PdNiSi (Amm2)

The starting structure is that of Pd2Si (P-62m), with half of the Pd replaced by Ni in one ordered arrangement.

How was it computed?
PBEsol: plane-wave DFT, gave the structure
SevenNet-0: machine-learned potential, relaxed for itself

Computing times, on virtual CPUs of a shared Intel Xeon (Granite Rapids) server
Method | k-points | One run
PBEsol | 10×6×6 | 2.7 min on 1 CPU
r2SCAN | 10×6×6 | 3.7 min on 1 CPU
SevenNet-0 | n/a | under 1 s on 1 CPU
One run is the wall time to compute the 9-atom cell from scratch, at fixed geometry with those k-points, plus any analysis of its bands, orbitals and charges, which differs between methods.

The density of states is a broadened average over interpolated bands, and can be 20% or more from the value at the Fermi level itself. PBEsol: This metal's shear constants change too much with the k-mesh or smearing to give. The properties listed below are for a state with no moment on Ni.

Where are the atoms?
data_PdNiSi
_symmetry_space_group_name_H-M 'Amm2'
_symmetry_Int_Tables_number 38
_cell_length_a 3.191
_cell_length_b 11.208
_cell_length_c 6.3
_cell_angle_alpha 90
_cell_angle_beta 90
_cell_angle_gamma 90
loop_
_atom_site_label
_atom_site_fract_x
_atom_site_fract_y
_atom_site_fract_z
Si1 0 0.1638 0.4879
Si2 0.5 0 0.0131
Ni1 0 0 0.261
Ni2 0.5 0.1817 0.2113
Pd1 0 0.3598 0.3651
Pd2 0.5 0 0.5973

What does the calculation predict?
Formation energy (eV/atom): PBEsol gives −0.627, SevenNet-0 gives −0.570
Volume per atom (Å³): PBEsol gives 12.52, SevenNet-0 gives 13.23
Bulk modulus (GPa): PBEsol gives 188
Density of states at E_F (states/eV per atom): PBEsol gives 0.25
Highest phonon at Γ (cm⁻¹): PBEsol gives 413, SevenNet-0 gives 418

It has no band gap in PBEsol.

What is known of its stability?
At 0 K, PBEsol finds no imaginary vibration at the zone centre, though SevenNet-0 finds it unstable against strain.